Relaxed structures: NbRuCoPt

Superlattices of NbRuCoPt and TaRuCoPt were built with (001) interfaces. Each has n planes of Nb and then n of Ta, and n was varied. Indices refer to the conventional cell of the ordered crystal (Pmmm). On the tetragonal axes of the simpler crystal in which Co and Nb aren't told apart, (001) is of the type {100}. Each stands free: its atoms and lattice relaxed, so the two kinds of layer share one in-plane lattice. The two pure crystals are given unstrained, in the same structure.

TaNbRu2Co2Pt2 (Pmmm), 1 + 1 superlattice, relaxed in PBEsol (VASP):
{"group": "Pmmm", "cell": {"a": 3.72, "b": 3.763, "c": 7.839}, "sites": [["Co", "2s", 0.5, 0, 0.2502], ["Nb", "1c", 0, 0, 0.5], ["Pt", "2r", 0, 0.5, 0.25], ["Ru", "1f", 0.5, 0.5, 0], ["Ru", "1h", 0.5, 0.5, 0.5], ["Ta", "1a", 0, 0, 0]]}

TaNbRu2Co2Pt2 (Pmmm), 2 + 2 superlattice, relaxed in r2SCAN (VASP):
{"group": "Pmmm", "cell": {"a": 3.744, "b": 3.771, "c": 15.826}, "sites": [["Co", "1b", 0.5, 0, 0], ["Co", "1d", 0.5, 0, 0.5], ["Co", "2s", 0.5, 0, 0.2501], ["Nb", "2q", 0, 0, 0.375], ["Pt", "1e", 0, 0.5, 0], ["Pt", "1g", 0, 0.5, 0.5], ["Pt", "2r", 0, 0.5, 0.2498], ["Ru", "2t", 0.5, 0.5, 0.1249], ["Ru", "2t", 0.5, 0.5, 0.3749], ["Ta", "2q", 0, 0, 0.125]]}

TaNbRu2Co2Pt2 (Pmmm), 2 + 2 superlattice, relaxed in PBEsol (VASP):
{"group": "Pmmm", "cell": {"a": 3.72, "b": 3.764, "c": 15.674}, "sites": [["Co", "1b", 0.5, 0, 0], ["Co", "1d", 0.5, 0, 0.5], ["Co", "2s", 0.5, 0, 0.2503], ["Nb", "2q", 0, 0, 0.375], ["Pt", "1e", 0, 0.5, 0], ["Pt", "1g", 0, 0.5, 0.5], ["Pt", "2r", 0, 0.5, 0.25], ["Ru", "2t", 0.5, 0.5, 0.1249], ["Ru", "2t", 0.5, 0.5, 0.3749], ["Ta", "2q", 0, 0, 0.125]]}
